Relaxed structures: NbCoGe

In NbCoGe, every Nb atom was replaced by Ta or W. Each began in the structure of NbCoGe, and the atoms and the lattice relaxed within its symmetry.

NbCoGe (P63mc), relaxed in optB86b-vdW (VASP):
{"group": "P6_3mc", "cell": {"a": 4.047, "c": 6.192}, "sites": [["Co", "2b", "1/3", "2/3", 0.1495], ["Ge", "2b", "1/3", "2/3", 0.7538], ["Nb", "2a", 0, 0, 0.0008]]}

NbCoGe (P63mc), relaxed in SOGGA11 (VASP):
{"group": "P6_3mc", "cell": {"a": 4.055, "c": 6.402}, "sites": [["Co", "2b", "1/3", "2/3", 0.139], ["Ge", "2b", "1/3", "2/3", 0.757], ["Nb", "2a", 0, 0, 0.0081]]}

NbCoGe (P63mc), relaxed in HSE06 (our DFT code):
{"group": "P6_3mc", "cell": {"a": 3.99, "c": 6.199}, "sites": [["Co", "2b", "1/3", "2/3", 0.1466], ["Ge", "2b", "1/3", "2/3", 0.7556], ["Nb", "2a", 0, 0, 0.0019]]}

NbCoGe (P63mc), relaxed in HSE12s+SOC (our DFT code):
{"group": "P6_3mc", "cell": {"a": 3.978, "c": 6.182}, "sites": [["Co", "2b", "1/3", "2/3", 0.1467], ["Ge", "2b", "1/3", "2/3", 0.7557], ["Nb", "2a", 0, 0, 0.0017]]}

TaCoGe (P63mc), relaxed in optB86b-vdW (VASP):
{"group": "P6_3mc", "cell": {"a": 4.04, "c": 6.155}, "sites": [["Co", "2b", "1/3", "2/3", 0.1498], ["Ge", "2b", "1/3", "2/3", 0.7541], ["Ta", "2a", 0, 0, 0.0002]]}

TaCoGe (P63mc), relaxed in SOGGA11 (VASP):
{"group": "P6_3mc", "cell": {"a": 4.074, "c": 6.363}, "sites": [["Co", "2b", "1/3", "2/3", 0.1415], ["Ge", "2b", "1/3", "2/3", 0.7574], ["Ta", "2a", 0, 0, 0.0052]]}

TaCoGe (P63mc), relaxed in r2SCAN (our DFT code):
{"group": "P6_3mc", "cell": {"a": 4.009, "c": 6.191}, "sites": [["Co", "2b", "1/3", "2/3", 0.1466], ["Ge", "2b", "1/3", "2/3", 0.756], ["Ta", "2a", 0, 0, 0.0014]]}

TaCoGe (P63mc), relaxed in HSE06 (our DFT code):
{"group": "P6_3mc", "cell": {"a": 3.992, "c": 6.171}, "sites": [["Co", "2b", "1/3", "2/3", 0.1478], ["Ge", "2b", "1/3", "2/3", 0.7559], ["Ta", "2a", 0, 0, 0.0004]]}

TaCoGe (P63mc), relaxed in HSE12s+SOC (our DFT code):
{"group": "P6_3mc", "cell": {"a": 3.981, "c": 6.155}, "sites": [["Co", "2b", "1/3", "2/3", 0.1477], ["Ge", "2b", "1/3", "2/3", 0.7561], ["Ta", "2a", 0, 0, 0.0002]]}

WCoGe (P63mc), relaxed in optB86b-vdW (VASP):
{"group": "P6_3mc", "cell": {"a": 4.107, "c": 5.581}, "sites": [["Co", "2b", "1/3", "2/3", 0.1679], ["Ge", "2b", "1/3", "2/3", 0.7404], ["W", "2a", 0, 0, 0.4958]]}

WCoGe (P63mc), relaxed in SOGGA11 (VASP):
{"group": "P6_3mc", "cell": {"a": 4.136, "c": 5.835}, "sites": [["Co", "2b", "1/3", "2/3", 0.1459], ["Ge", "2b", "1/3", "2/3", 0.7458], ["W", "2a", 0, 0, 0.0123]]}

WCoGe (P63mc), relaxed in r2SCAN (our DFT code):
{"group": "P6_3mc", "cell": {"a": 4.073, "c": 5.644}, "sites": [["Co", "2b", "1/3", "2/3", 0.1599], ["Ge", "2b", "1/3", "2/3", 0.7445], ["W", "2a", 0, 0, 0.4998]]}

WCoGe (P63mc), relaxed in HSE06 (our DFT code):
{"group": "P6_3mc", "cell": {"a": 4.062, "c": 5.644}, "sites": [["Co", "2b", "1/3", "2/3", 0.156], ["Ge", "2b", "1/3", "2/3", 0.7455], ["W", "2a", 0, 0, 0.0026]]}

WCoGe (P63mc), relaxed in HSE12s+SOC (our DFT code):
{"group": "P6_3mc", "cell": {"a": 4.056, "c": 5.657}, "sites": [["Co", "2b", "1/3", "2/3", 0.1524], ["Ge", "2b", "1/3", "2/3", 0.7467], ["W", "2a", 0, 0, 0.005]]}

WCoGe (P63mc), held on the lattice of NbCoGe, relaxed in PBEsol (our DFT code):
{"group": "P6_3mc", "cell": {"a": 4.004, "c": 6.137}, "sites": [["Co", "2b", "1/3", "2/3", 0.1398], ["Ge", "2b", "1/3", "2/3", 0.7535], ["W", "2a", 0, 0, 0.0107]]}

WCoGe (P63mc), held on the lattice of NbCoGe, relaxed in optB86b-vdW (VASP):
{"group": "P6_3mc", "cell": {"a": 4.047, "c": 6.191}, "sites": [["Co", "2b", "1/3", "2/3", 0.1352], ["Ge", "2b", "1/3", "2/3", 0.753], ["W", "2a", 0, 0, 0.016]]}

WCoGe (P63mc), held on the lattice of NbCoGe, relaxed in SOGGA11 (VASP):
{"group": "P6_3mc", "cell": {"a": 4.055, "c": 6.402}, "sites": [["Co", "2b", "1/3", "2/3", 0.1247], ["Ge", "2b", "1/3", "2/3", 0.7551], ["W", "2a", 0, 0, 0.0243]]}

WCoGe (P63mc), held on the lattice of NbCoGe, relaxed in r2SCAN (our DFT code):
{"group": "P6_3mc", "cell": {"a": 4.012, "c": 6.247}, "sites": [["Co", "2b", "1/3", "2/3", 0.1302], ["Ge", "2b", "1/3", "2/3", 0.755], ["W", "2a", 0, 0, 0.0188]]}

WCoGe (P63mc), held on the lattice of NbCoGe, relaxed in HSE06 (our DFT code):
{"group": "P6_3mc", "cell": {"a": 3.99, "c": 6.2}, "sites": [["Co", "2b", "1/3", "2/3", 0.1338], ["Ge", "2b", "1/3", "2/3", 0.7551], ["W", "2a", 0, 0, 0.0152]]}

WCoGe (P63mc), held on the lattice of NbCoGe, relaxed in HSE12s+SOC (our DFT code):
{"group": "P6_3mc", "cell": {"a": 3.977, "c": 6.184}, "sites": [["Co", "2b", "1/3", "2/3", 0.1343], ["Ge", "2b", "1/3", "2/3", 0.756], ["W", "2a", 0, 0, 0.0139]]}
